Trigonal In2Ga2N3As from first principles

In2Ga2N3As was built from In2Ga2P3As (R3m; itself made from InP by substitution) by replacing P by N.

Method
VASP relaxed the cell in r2SCAN, with PBE PAW potentials (N, Ga_d, As, In_d), a 520 eV cutoff, Gaussian smearing of 0.1 eV. A copy was also relaxed with PBEsol (VASP) and the machine-learned potential PET-OMat-S.

Computing times, on virtual CPUs of a shared Intel Xeon server
Method | k-points | One run
r2SCAN (VASP) | 11×11×11 | 3.2 min on 6 CPUs
PBEsol (VASP) | 11×11×11 | 3.7 min on 2 CPUs
LAK (VASP) | 11×11×11 | 10 min on 4 CPUs
PET-OMat-S | n/a | under 1 s on 1 CPU
One run is the wall time to compute the 8-atom cell from scratch, at fixed geometry with those k-points, plus any analysis of its bands, orbitals and charges, which differs between methods.

An atom moved by 1.1 Å as the cell relaxed, so its bonds may not be those that it was built with. The cell's proportions changed by 32% as it relaxed. A machine-learned potential finds that this structure, once disturbed, distorts and gains at least 72 meV per atom. The density of states is a broadened average over interpolated bands, and can be 20% or more from the value at the Fermi level itself.

Structure
The crystal is trigonal (R3m). Its primitive cell in POSCAR format:
In2Ga2N3As
1.0
0 -1.6189 2.804
0 -3.2378 0
14.4324 -1.6189 -0.9347
N Ga As In
3 2 1 2
Direct
0.17 0.6601 0.5099
0.4319 0.1362 0.2957
0.7056 0.5888 0.1168
0.0236 0.9528 0.0708
0.7506 0.4988 0.2519
0.9661 0.0678 0.8983
0.22 0.5599 0.6601
0.4822 0.0357 0.4465

Properties
Property | Method and value
Formation energy (eV/atom) | r2SCAN gives −0.138, PBEsol gives −0.089, PET-OMat-S gives −0.038
Volume per atom (Å³) | r2SCAN gives 16.38, PBEsol gives 15.88, PET-OMat-S gives 16.65
Density of states at E_F (states/eV per atom) | r2SCAN gives 0.16, PBEsol gives 0.18

It has no band gap in r2SCAN. Local-orbital rev-vdW-DF2 in the program CP2K has no result, as it failed a test of convergence.

Stability
At 0 K, PET-OMat-S finds almost no stiffness against one strain.